Relaxed structures: NiCu2

In NiCu2, every Cu atom was replaced by Ru, Rh or Ag. Each began in the structure of NiCu2, and the atoms and the lattice relaxed within its symmetry.

NiCu2 (I4/mmm), relaxed in revPBE (GPAW):
{"group": "I4/mmm", "cell": {"a": 2.561, "c": 10.86}, "sites": [["Cu", "4e", 0, 0, 0.336], ["Ni", "2a", 0, 0, 0]]}

NiCu2 (I4/mmm), relaxed in LDA (CP2K):
{"group": "I4/mmm", "cell": {"a": 2.467, "c": 10.536}, "sites": [["Cu", "4e", 0, 0, 0.3357], ["Ni", "2a", 0, 0, 0]]}

NiAg2 (I4/mmm), relaxed in revPBE (GPAW):
{"group": "I4/mmm", "cell": {"a": 2.85, "c": 11.673}, "sites": [["Ag", "4e", 0, 0, 0.3442], ["Ni", "2a", 0, 0, 0]]}

NiAg2 (I4/mmm), relaxed in LDA (CP2K):
{"group": "I4/mmm", "cell": {"a": 2.762, "c": 11.125}, "sites": [["Ag", "4e", 0, 0, 0.3439], ["Ni", "2a", 0, 0, 0]]}

NiRh2 (I4/mmm), held on the lattice of NiCu2, relaxed in PBEsol (VASP):
{"group": "I4/mmm", "cell": {"a": 2.495, "c": 10.562}, "sites": [["Ni", "2a", 0, 0, 0], ["Rh", "4e", 0, 0, 0.3384]]}
